Relaxed structures: Mn5Co3N2

Shear strain was applied to Mn5Co3N2 between [010] and [100]. The strain is the decrease of the right angle between them, in hundredths of a radian. Indices refer to the conventional cell of the ordered crystal (Pmm2). On the cubic axes of the simpler crystal in which Mn and Co aren't told apart, [010] is of the type <110> and [100] is of the type <100>. Only the atoms relaxed in the strained cells.

Mn5Co3N2 (Pmm2), +1.2% shear strain between [010] and [100], spin-polarized, relaxed in LDA (Quantum ESPRESSO) (doubtful):
{"group": "P2", "cell": {"a": 3.638, "b": 5.168, "c": 5.166, "beta": 90.69}, "sites": [["Co", "1a", 0, 0.4945, 0], ["Co", "2e", 0.5, 0.7493, 0.7528], ["Mn", "1a", 0, 0.0009, 0], ["Mn", "1b", 0, 0.018, 0.5], ["Mn", "1b", 0, 0.501, 0.5], ["Mn", "2e", 0.4999, 0.2474, 0.2491], ["N", "1c", 0.5, 0.5003, 0], ["N", "1d", 0.5, 0.9919, 0.5]]}

Mn5Co3N2 (Pmm2), +2.4% shear strain between [010] and [100], spin-polarized, relaxed in LDA (Quantum ESPRESSO) (doubtful):
{"group": "P2", "cell": {"a": 3.638, "b": 5.168, "c": 5.166, "beta": 91.38}, "sites": [["Co", "1a", 0, 0.4945, 0], ["Co", "2e", 0.4999, 0.7493, 0.7528], ["Mn", "1a", 0, 0.0009, 0], ["Mn", "1b", 0, 0.0181, 0.5], ["Mn", "1b", 0, 0.501, 0.5], ["Mn", "2e", 0.4999, 0.2474, 0.2491], ["N", "1c", 0.5, 0.5002, 0], ["N", "1d", 0.5, 0.9918, 0.5]]}

Mn5Co3N2 (Pmm2), +3.6% shear strain between [010] and [100], spin-polarized, relaxed in LDA (Quantum ESPRESSO) (doubtful):
{"group": "P2", "cell": {"a": 3.638, "b": 5.168, "c": 5.166, "beta": 92.06}, "sites": [["Co", "1a", 0, 0.4945, 0], ["Co", "2e", 0.4999, 0.7493, 0.7527], ["Mn", "1a", 0, 0.0009, 0], ["Mn", "1b", 0, 0.0181, 0.5], ["Mn", "1b", 0, 0.501, 0.5], ["Mn", "2e", 0.4998, 0.2475, 0.2492], ["N", "1c", 0.5, 0.5002, 0], ["N", "1d", 0.5, 0.9918, 0.5]]}
